Relaxed structures: S

Hydrostatic pressure was applied to S. The atoms and the lattice relaxed at each pressure.

S (P21/c), at 1.5 GPa, relaxed in HSE06+D3 (VASP):
{"group": "P2_1/c", "cell": {"a": 10.371, "b": 7.14, "c": 15.097, "beta": 129.48}, "sites": [["S", "4e", 0.0067, 0.5793, 0.811], ["S", "4e", 0.1472, 0.5034, 0.1571], ["S", "4e", 0.1539, 0.5425, 0.6485], ["S", "4e", 0.2163, 0.0814, 0.4072], ["S", "4e", 0.2701, 0.7325, 0.257], ["S", "4e", 0.2995, 0.535, 0.507], ["S", "4e", 0.3252, 0.0756, 0.1415], ["S", "4e", 0.3627, 0.5226, 0.0697], ["S", "4e", 0.4728, 0.7417, 0.5705]]}

S (P21/c), at 1.5 GPa, relaxed in rev-vdW-DF2 (Quantum ESPRESSO):
{"group": "P2_1/c", "cell": {"a": 10.239, "b": 7.065, "c": 14.478, "beta": 129.11}, "sites": [["S", "4e", 0.0094, 0.5957, 0.811], ["S", "4e", 0.1472, 0.543, 0.6447], ["S", "4e", 0.1517, 0.0082, 0.6568], ["S", "4e", 0.2169, 0.0832, 0.4058], ["S", "4e", 0.2757, 0.7278, 0.2632], ["S", "4e", 0.3045, 0.5335, 0.4992], ["S", "4e", 0.3219, 0.0874, 0.1377], ["S", "4e", 0.3762, 0.5177, 0.0799], ["S", "4e", 0.489, 0.7422, 0.5754]]}

S (P21/c), at 1.5 GPa, relaxed in r2SCAN+D3(BJ) (VASP):
{"group": "P2_1/c", "cell": {"a": 10.27, "b": 7.053, "c": 14.653, "beta": 129.17}, "sites": [["S", "4e", 0.0087, 0.5904, 0.8105], ["S", "4e", 0.1505, 0.5459, 0.646], ["S", "4e", 0.151, 0.008, 0.6588], ["S", "4e", 0.2151, 0.0817, 0.4059], ["S", "4e", 0.2733, 0.7267, 0.2604], ["S", "4e", 0.3048, 0.5334, 0.5029], ["S", "4e", 0.3219, 0.0812, 0.1386], ["S", "4e", 0.3706, 0.5197, 0.0749], ["S", "4e", 0.4825, 0.7425, 0.5733]]}

S (P21/c), at 3 GPa, relaxed in HSE06+D3 (VASP):
{"group": "P2_1/c", "cell": {"a": 10.167, "b": 6.975, "c": 14.487, "beta": 129.21}, "sites": [["S", "4e", 0.0089, 0.59, 0.8108], ["S", "4e", 0.1484, 0.0064, 0.6563], ["S", "4e", 0.1487, 0.5453, 0.6448], ["S", "4e", 0.2156, 0.0832, 0.4061], ["S", "4e", 0.2721, 0.7276, 0.2595], ["S", "4e", 0.3027, 0.5345, 0.5021], ["S", "4e", 0.3219, 0.0817, 0.1385], ["S", "4e", 0.3696, 0.5188, 0.0756], ["S", "4e", 0.4818, 0.7432, 0.5735]]}

S (P21/c), at 3 GPa, relaxed in rev-vdW-DF2 (Quantum ESPRESSO):
{"group": "P2_1/c", "cell": {"a": 10.071, "b": 6.956, "c": 14.046, "beta": 128.93}, "sites": [["S", "4e", 0.0108, 0.6046, 0.8118], ["S", "4e", 0.142, 0.5462, 0.6414], ["S", "4e", 0.1523, 0.0142, 0.655], ["S", "4e", 0.2167, 0.0827, 0.4051], ["S", "4e", 0.2776, 0.7242, 0.2651], ["S", "4e", 0.3041, 0.534, 0.4945], ["S", "4e", 0.3178, 0.0913, 0.1347], ["S", "4e", 0.3818, 0.5159, 0.0846], ["S", "4e", 0.4947, 0.7417, 0.5771]]}

S (P21/c), at 3 GPa, relaxed in r2SCAN+D3(BJ) (VASP):
{"group": "P2_1/c", "cell": {"a": 10.113, "b": 6.938, "c": 14.218, "beta": 129.02}, "sites": [["S", "4e", 0.0101, 0.5988, 0.811], ["S", "4e", 0.146, 0.5491, 0.6429], ["S", "4e", 0.1517, 0.0149, 0.6574], ["S", "4e", 0.2146, 0.0822, 0.4053], ["S", "4e", 0.275, 0.7226, 0.2621], ["S", "4e", 0.3057, 0.5339, 0.4988], ["S", "4e", 0.3185, 0.0847, 0.1358], ["S", "4e", 0.3759, 0.5171, 0.0795], ["S", "4e", 0.4886, 0.7432, 0.5753]]}

S (P21/c), at 6 GPa, relaxed in HSE06+D3 (VASP):
{"group": "P2_1/c", "cell": {"a": 9.906, "b": 6.779, "c": 13.756, "beta": 128.81}, "sites": [["S", "4e", 0.0119, 0.6038, 0.8115], ["S", "4e", 0.1421, 0.5502, 0.6401], ["S", "4e", 0.1499, 0.018, 0.6548], ["S", "4e", 0.2151, 0.0839, 0.4049], ["S", "4e", 0.2751, 0.721, 0.2629], ["S", "4e", 0.3046, 0.5351, 0.495], ["S", "4e", 0.3172, 0.0877, 0.1342], ["S", "4e", 0.3786, 0.5145, 0.0832], ["S", "4e", 0.4918, 0.744, 0.5764]]}

S (P21/c), at 6 GPa, relaxed in rev-vdW-DF2 (Quantum ESPRESSO):
{"group": "P2_1/c", "cell": {"a": 9.834, "b": 6.812, "c": 13.499, "beta": 128.7}, "sites": [["S", "4e", 0.0126, 0.6153, 0.8129], ["S", "4e", 0.1354, 0.5496, 0.6375], ["S", "4e", 0.1525, 0.0202, 0.6522], ["S", "4e", 0.2177, 0.0818, 0.4043], ["S", "4e", 0.2809, 0.7204, 0.2678], ["S", "4e", 0.3023, 0.5344, 0.4883], ["S", "4e", 0.3131, 0.0969, 0.1313], ["S", "4e", 0.3895, 0.5138, 0.091], ["S", "4e", 0.4983, 0.2398, 0.9206]]}

S (P21/c), at 6 GPa, relaxed in r2SCAN+D3(BJ) (VASP):
{"group": "P2_1/c", "cell": {"a": 9.887, "b": 6.789, "c": 13.66, "beta": 128.81}, "sites": [["S", "4e", 0.0121, 0.6095, 0.8123], ["S", "4e", 0.14, 0.5525, 0.6391], ["S", "4e", 0.1522, 0.0221, 0.6549], ["S", "4e", 0.2149, 0.0821, 0.4046], ["S", "4e", 0.2778, 0.7182, 0.2645], ["S", "4e", 0.3054, 0.5345, 0.493], ["S", "4e", 0.3143, 0.0897, 0.1323], ["S", "4e", 0.3835, 0.5142, 0.0858], ["S", "4e", 0.496, 0.7427, 0.5778]]}
